Computed properties of Ca3Zn3Bi2SbH3 (R3)

This crystal was built from CaZnSbH (P3m1) by replacing 66.7% of the Sb by Bi in an ordered pattern.

Method
Our DFT code relaxed the cell in r2SCAN, with our DFT code's soft PAW datasets, plane waves to 500 eV, Gaussian smearing of 0.02 eV. That geometry also served for the hybrid HSE06 (our DFT code). A copy was also relaxed with PBEsol (our DFT code) and the machine-learned potential PET-MAD-S 1.6+D3(BJ).

Computing times, on virtual CPUs of a shared AMD EPYC server
Method | k-points | One run
r2SCAN (our DFT code) | 4×4×4 | 59 s on 1 CPU
PBEsol (our DFT code) | 4×4×4 | 32 s on 1 CPU
LAK (VASP) | 4×4×4 | not given
HSE06 (our DFT code) | 2×2×2 | 42 s on 1 CPU
PET-MAD-S 1.6+D3(BJ) | n/a | under 1 s on 1 CPU
One run is the wall time to compute the 12-atom cell from scratch, at fixed geometry with those k-points, plus any analysis of its bands, orbitals and charges, which differs between methods.

Spin-orbit coupling is left out of the properties listed below, though the crystal holds Bi and Sb.

Structure
data_Ca3Zn3Bi2SbH3
_symmetry_space_group_name_H-M 'R3'
_symmetry_Int_Tables_number 146
_cell_length_a 7.603
_cell_length_b 7.603
_cell_length_c 14.631
_cell_angle_alpha 90
_cell_angle_beta 90
_cell_angle_gamma 120
loop_
_atom_site_label
_atom_site_fract_x
_atom_site_fract_y
_atom_site_fract_z
H1 0.3363 0.3331 0.015
Ca1 0.0024 0.3284 0.0012
Zn1 0.6652 0.0056 0.1289
Bi1 0 0 0.5206
Sb1 0 0 0.8514
Bi2 0 0 0.1861

Ca has 3 H at 2.52 to 2.58 Å.

Properties
Property | r2SCAN | HSE06 | PBEsol | PET-MAD-S 1.6+D3(BJ)
Band gap (eV) | 1.10 | 1.26 | 0.71 | n/a
Formation energy (eV/atom) | −0.560 | n/a | −0.484 | −0.582
Volume per atom (Å³) | 20.35 | n/a | 19.64 | 19.75
Mean static permittivity | 23.8 | n/a | n/a | n/a
Bulk modulus (GPa) | n/a | n/a | 48 | 47
Harmonic-mean electron mass (m_e) | 0.232 | n/a | 0.219 | n/a

In r2SCAN the gap is indirect; the valence edge is mainly Bi p and Sb p.

Stability
At 0 K, r2SCAN finds no imaginary vibration at the zone centre.